Hexagonal Mn3Cu3AsP2 from first principles

This crystal was built from Mn3Ni3AsP2 (P-62m; itself made from MnNiP by substitution) by replacing Ni by Cu.

PBE: plane-wave DFT, gave the structure
PET-OMat-S: machine-learned potential, relaxed for itself

Computing times, on virtual CPUs of a shared Intel Xeon (Granite Rapids) server
Method | k-points | One run
PBE | 6×6×9 | 4.1 min on 1 CPU
PET-OMat-S | n/a | under 1 s on 1 CPU
One run is the wall time to compute the 9-atom cell from scratch, at fixed geometry with those k-points, plus any analysis of its bands, orbitals and charges, which differs between methods.

The density of states is a broadened average over interpolated bands, and can be 20% or more from the value at the Fermi level itself. The formation energy's elemental references include antiferromagnetic fcc Mn and orthorhombic P. Bulk Mn3Cu3AsP2 was computed with parallel spins. At its relaxed geometry under PBE, the lower of two antiparallel starts ends about 95 meV per magnetic atom lower, so the moment, gap and stability given are not the ground state's.

The crystal is hexagonal, P-62m (No. 189), with a = 6.247 Å, c = 3.532 Å. Its sites are P 2d (1/3, 2/3, 1/2); Mn 3f (0, 0.5984, 0); Cu 3g (0, 0.2738, 1/2); As 1a (0, 0, 0).

Property | Method and value
Formation energy (eV/atom) | PBE gives −0.070, PET-OMat-S gives −0.089
Spin moment per atom (μB) | PBE gives 1.01
Volume per atom (Å³) | PBE gives 13.26, PET-OMat-S gives 13.25
Density of states at E_F (states/eV per atom) | PBE gives 0.64

It has no band gap in PBE, and the states at the Fermi level are mainly Mn d.

At 0 K, PET-OMat-S finds it unstable, with imaginary vibration at the zone centre (down to 94i cm⁻¹).